Relaxed structures: Bi2Se2Te

In Bi2Se2Te, a fraction x of the Se atoms was replaced by S. Every composition used one cell of 15 atoms with 6 of these sites, and the atoms and the lattice relaxed.

Bi2Se2Te (Cm), relaxed in HSE06+D3 (VASP):
{"group": "Cm", "cell": {"a": 7.294, "b": 4.21, "c": 10.298, "beta": 103.67}, "sites": [["Bi", "2a", 0.2913, 0.5, 0.3738], ["Bi", "2a", 0.4989, 0.5, 0.9966], ["Se", "2a", 0.1749, 0, 0.5245], ["Se", "2a", 0.3959, 0, 0.1876], ["Te", "2a", 0.1065, 0.5, 0.8196]]}

Bi2Se2Te (Cm), relaxed in rev-vdW-DF2 (VASP):
{"group": "Cm", "cell": {"a": 7.363, "b": 4.251, "c": 10.153, "beta": 103.97}, "sites": [["Bi", "2a", 0.0022, 0, 0.0071], ["Bi", "2a", 0.2076, 0, 0.6226], ["Se", "2a", 0.1041, 0.5, 0.812], ["Se", "2a", 0.3221, 0.5, 0.4655], ["Te", "2a", 0.3966, 0, 0.1905]]}

Bi6Se4S2Te3 (Cm), relaxed in HSE06+D3 (VASP):
{"group": "Cm", "cell": {"a": 7.237, "b": 12.541, "c": 10.24, "beta": 103.58}, "sites": [["Bi", "2a", 0.1696, 0.5, 0.9991], ["Bi", "2a", 0.4565, 0, 0.3733], ["Bi", "4b", 0.1648, 0.1649, 0.9997], ["Bi", "4b", 0.4582, 0.3378, 0.373], ["S", "2a", 0.0664, 0, 0.1917], ["S", "2a", 0.3333, 0.5, 0.5084], ["Se", "4b", 0.0616, 0.3322, 0.1882], ["Se", "4b", 0.3433, 0.1682, 0.5257], ["Te", "2a", 0.2767, 0, 0.8202], ["Te", "4b", 0.2719, 0.3322, 0.8203]]}

Bi6Se4S2Te3 (Cm), relaxed in rev-vdW-DF2 (VASP):
{"group": "Cm", "cell": {"a": 7.305, "b": 12.657, "c": 10.081, "beta": 103.91}, "sites": [["Bi", "2a", 0.1688, 0.5, 0.9956], ["Bi", "2a", 0.4581, 0, 0.3769], ["Bi", "4b", 0.1635, 0.1648, 0.9956], ["Bi", "4b", 0.4591, 0.338, 0.3768], ["S", "2a", 0.0663, 0, 0.1916], ["S", "2a", 0.336, 0.5, 0.5194], ["Se", "4b", 0.0617, 0.332, 0.1889], ["Se", "4b", 0.3467, 0.1684, 0.5357], ["Te", "2a", 0.273, 0, 0.8095], ["Te", "4b", 0.269, 0.3326, 0.8098]]}

Bi6Se4S2Te3 (Cm), relaxed in r2SCAN+D3(BJ) (VASP):
{"group": "Cm", "cell": {"a": 7.261, "b": 12.581, "c": 10.211, "beta": 103.65}, "sites": [["Bi", "2a", 0.164, 0.5, 0.0017], ["Bi", "2a", 0.3761, 0.5, 0.6258], ["Bi", "4b", 0.1688, 0.1649, 0.0013], ["Bi", "4b", 0.375, 0.1622, 0.626], ["S", "2a", 0.267, 0, 0.8084], ["S", "2a", 0.4992, 0, 0.4882], ["Se", "4b", 0.2716, 0.3321, 0.8114], ["Se", "4b", 0.4894, 0.3318, 0.4722], ["Te", "2a", 0.058, 0, 0.1827], ["Te", "4b", 0.0619, 0.3325, 0.1825]]}

Bi6Se2S4Te3 (Cm), relaxed in HSE06+D3 (VASP):
{"group": "Cm", "cell": {"a": 7.186, "b": 12.452, "c": 10.163, "beta": 103.56}, "sites": [["Bi", "2a", 0.2917, 0.5, 0.3727], ["Bi", "2a", 0.4972, 0.5, 0.003], ["Bi", "4b", 0.0027, 0.3316, 0.0022], ["Bi", "4b", 0.2901, 0.171, 0.3726], ["S", "4b", 0.1683, 0.3349, 0.5098], ["S", "4b", 0.3985, 0.3345, 0.1916], ["Se", "2a", 0.1784, 0, 0.5271], ["Se", "2a", 0.3939, 0, 0.189], ["Te", "2a", 0.1043, 0.5, 0.8206], ["Te", "4b", 0.1088, 0.1656, 0.8208]]}

Bi6Se2S4Te3 (Cm), relaxed in rev-vdW-DF2 (VASP):
{"group": "Cm", "cell": {"a": 7.25, "b": 12.561, "c": 9.989, "beta": 103.93}, "sites": [["Bi", "2a", 0.0043, 0, 0.0017], ["Bi", "2a", 0.2075, 0, 0.6234], ["Bi", "4b", 0.2084, 0.3286, 0.6235], ["Bi", "4b", 0.4986, 0.1684, 0.0019], ["S", "4b", 0.1012, 0.1654, 0.8078], ["S", "4b", 0.3283, 0.1649, 0.4788], ["Se", "2a", 0.1062, 0.5, 0.8101], ["Se", "2a", 0.3179, 0.5, 0.4627], ["Te", "2a", 0.3987, 0, 0.1906], ["Te", "4b", 0.3952, 0.334, 0.1906]]}

Bi6Se2S4Te3 (Cm), relaxed in r2SCAN+D3(BJ) (VASP):
{"group": "Cm", "cell": {"a": 7.212, "b": 12.492, "c": 10.108, "beta": 103.71}, "sites": [["Bi", "2a", 0.292, 0.5, 0.3741], ["Bi", "2a", 0.4969, 0.5, 0.0014], ["Bi", "4b", 0.0019, 0.3317, 0.0006], ["Bi", "4b", 0.2909, 0.1711, 0.3741], ["S", "4b", 0.1696, 0.3349, 0.514], ["S", "4b", 0.3986, 0.3346, 0.192], ["Se", "2a", 0.1795, 0, 0.5299], ["Se", "2a", 0.3941, 0, 0.1896], ["Te", "2a", 0.1037, 0.5, 0.8168], ["Te", "4b", 0.1069, 0.1659, 0.8167]]}

Bi6SeS5Te3 (Cm), relaxed in HSE06+D3 (VASP):
{"group": "Cm", "cell": {"a": 7.155, "b": 12.397, "c": 10.125, "beta": 103.62}, "sites": [["Bi", "2a", 0.2139, 0, 0.6304], ["Bi", "2a", 0.4981, 0.5, 0.9939], ["Bi", "4b", 0.208, 0.3317, 0.6303], ["Bi", "4b", 0.4984, 0.1666, 0.9949], ["S", "2a", 0.1054, 0.5, 0.8089], ["S", "4b", 0.102, 0.1655, 0.8097], ["S", "4b", 0.3305, 0.1666, 0.4916], ["Se", "2a", 0.3245, 0.5, 0.4738], ["Te", "2a", 0.3922, 0, 0.1778], ["Te", "4b", 0.3929, 0.3328, 0.1778]]}

Bi6SeS5Te3 (Cm), relaxed in rev-vdW-DF2 (VASP):
{"group": "Cm", "cell": {"a": 7.22, "b": 12.505, "c": 9.946, "beta": 103.98}, "sites": [["Bi", "2a", 0.2131, 0, 0.6267], ["Bi", "2a", 0.4989, 0.5, 0.9983], ["Bi", "4b", 0.2069, 0.3313, 0.6266], ["Bi", "4b", 0.4997, 0.1664, 0.9987], ["S", "2a", 0.1056, 0.5, 0.8083], ["S", "4b", 0.1016, 0.1654, 0.8089], ["S", "4b", 0.327, 0.1666, 0.4806], ["Se", "2a", 0.3215, 0.5, 0.4637], ["Te", "2a", 0.395, 0, 0.1889], ["Te", "4b", 0.3966, 0.3324, 0.1888]]}

Bi6SeS5Te3 (Cm), relaxed in r2SCAN+D3(BJ) (VASP):
{"group": "Cm", "cell": {"a": 7.181, "b": 12.439, "c": 10.065, "beta": 103.74}, "sites": [["Bi", "2a", 0.0018, 0, 0.0046], ["Bi", "2a", 0.2862, 0.5, 0.3711], ["Bi", "4b", 0.0012, 0.3335, 0.0036], ["Bi", "4b", 0.2924, 0.1685, 0.3711], ["S", "2a", 0.3945, 0, 0.1916], ["S", "4b", 0.1707, 0.3334, 0.5124], ["S", "4b", 0.3982, 0.3346, 0.1907], ["Se", "2a", 0.1761, 0, 0.5288], ["Te", "2a", 0.1071, 0.5, 0.8183], ["Te", "4b", 0.1058, 0.1674, 0.8183]]}

Bi2S2Te (Cm), relaxed in HSE06+D3 (VASP):
{"group": "Cm", "cell": {"a": 7.131, "b": 4.116, "c": 10.095, "beta": 103.66}, "sites": [["Bi", "2a", 0.2091, 0, 0.6276], ["Bi", "2a", 0.4984, 0.5, 0.9948], ["S", "2a", 0.1026, 0.5, 0.8079], ["S", "2a", 0.3292, 0.5, 0.4881], ["Te", "2a", 0.3933, 0, 0.1793]]}

Bi2S2Te (Cm), relaxed in rev-vdW-DF2 (VASP):
{"group": "Cm", "cell": {"a": 7.193, "b": 4.153, "c": 9.882, "beta": 104.02}, "sites": [["Bi", "2a", 0.2078, 0, 0.6232], ["Bi", "2a", 0.4998, 0.5, 0.9998], ["S", "2a", 0.1023, 0.5, 0.8069], ["S", "2a", 0.3255, 0.5, 0.4761], ["Te", "2a", 0.3971, 0, 0.1918]]}

Bi2S2Te (Cm), relaxed in r2SCAN+D3(BJ) (VASP):
{"group": "Cm", "cell": {"a": 7.158, "b": 4.133, "c": 9.995, "beta": 103.81}, "sites": [["Bi", "2a", 0.2086, 0, 0.6256], ["Bi", "2a", 0.499, 0.5, 0.997], ["S", "2a", 0.1025, 0.5, 0.8073], ["S", "2a", 0.3279, 0.5, 0.4834], ["Te", "2a", 0.3947, 0, 0.1845]]}
